Computed properties of Pd5Se2 (C2/c)

The starting structure is a calculated one from the Alexandria database (agm003288346).

Structure relaxed by r2SCAN in our DFT code. Also run on that structure: the hybrid HSE06 (our DFT code). Relaxed separately: PBEsol (our DFT code) and the machine-learned potential MACE-MPA-0.

Computing times, on virtual CPUs of a shared AMD EPYC server
Method | k-points | One run
r2SCAN (our DFT code) | 5×5×5 | 1.9 min on 1 CPU
r2SCAN (VASP) | 5×5×5 | not given
PBEsol (our DFT code) | 5×5×5 | 81 s on 1 CPU
r2SCAN+SOC (our DFT code) | 5×5×5 | 97 s on 4 CPUs
mBEEF (VASP) | 5×5×5 | not given
HSE06 (our DFT code) | 5×5×5 | 91 s on 8 CPUs
MACE-MPA-0 | n/a | under 1 s on 1 CPU
One run is the wall time to compute the 14-atom cell from scratch, at fixed geometry with those k-points, plus any analysis of its bands, orbitals and charges, which differs between methods.

HSE06 tends to make a metal's bands too wide and its moments too large, so a GGA is often nearer to measurement. The density of states is a broadened average over interpolated bands, and can be 20% or more from the value at the Fermi level itself.

Monoclinic, C2/c (No. 15), with a = 13.723 Å, b = 6.071 Å, c = 5.537 Å, β = 94.4°
Se 8f (0.1154, 0.172, 0.632)
Pd 4e (0, 0.160, 1/4), 8f (0.3976, 0.051, 0.047), 8f (0.2200, 0.153, 0.259)

Property | r2SCAN | HSE06 | PBEsol | MACE-MPA-0
Formation energy (eV/atom) | −0.210 | n/a | −0.203 | −0.187
Volume per atom (Å³) | 16.43 | n/a | 15.84 | 16.71
Bulk modulus (GPa) | n/a | n/a | 151 | 105
Density of states within 0.4 eV of E_F (states/eV per atom) | 0.60 | 0.42 | 0.65 | n/a
Shear modulus (GPa) | n/a | n/a | 29 | 12
Debye temperature from elasticity (K) | n/a | n/a | 224 | 145
Highest phonon at Γ (cm⁻¹) | n/a | n/a | 225 | 171

It has no band gap in r2SCAN, and the states at the Fermi level are mainly Pd d. It has none in HSE06 either.

At 0 K, PBEsol finds no imaginary vibration at the zone centre.